ZnHgSTe (R3m)

ZnHgSTe was derived from CdHgSTe (R3m; itself made from HgTe by substitution) by replacing Cd by Zn.

We optimised the atoms and lattice with plane-wave PBEsol in VASP, keeping the symmetry. For comparison we relaxed it with the machine-learned potential PET-OMAD-S.

Computing times, on virtual CPUs of a shared server
Method | k-points | One run
PBEsol (VASP) | 8×8×8 | 4.1 min on 1 CPU
PET-OMAD-S | n/a | under 1 s on 1 CPU
One run is the wall time to compute the 4-atom cell from scratch, at fixed geometry with those k-points, plus any analysis of its bands, orbitals and charges, which differs between methods.

The formation energy's elemental references include the S8 molecule.

data_ZnHgSTe
_symmetry_space_group_name_H-M 'R3m'
_symmetry_Int_Tables_number 160
_cell_length_a 4.235
_cell_length_b 4.235
_cell_length_c 20.54
_cell_angle_alpha 90
_cell_angle_beta 90
_cell_angle_gamma 120
loop_
_atom_site_label
_atom_site_fract_x
_atom_site_fract_y
_atom_site_fract_z
S1 0 0 0.6194
Zn1 0 0 0.5073
Te1 0 0 0.1295
Hg1 0 0 0.9938

Zn has 1 S at 2.30 and 3 Te at 2.61 Å; Hg has 3 S at 2.59 and 1 Te at 2.79 Å.

Method | Formation energy (eV/atom) | Volume per atom (Å³) | Bulk modulus (GPa) | Highest TO phonon at Γ (cm⁻¹)
PBEsol | −0.333 | 26.58 | n/a | n/a
PET-OMAD-S | −0.339 | 26.51 | 53 | 288

It has no band gap in PBEsol. The force field Stillinger-Weber disagrees on the highest TO phonon at Γ, giving 399 cm⁻¹.

At 0 K, local-orbital PBE in the program CP2K finds no imaginary vibration at the zone centre.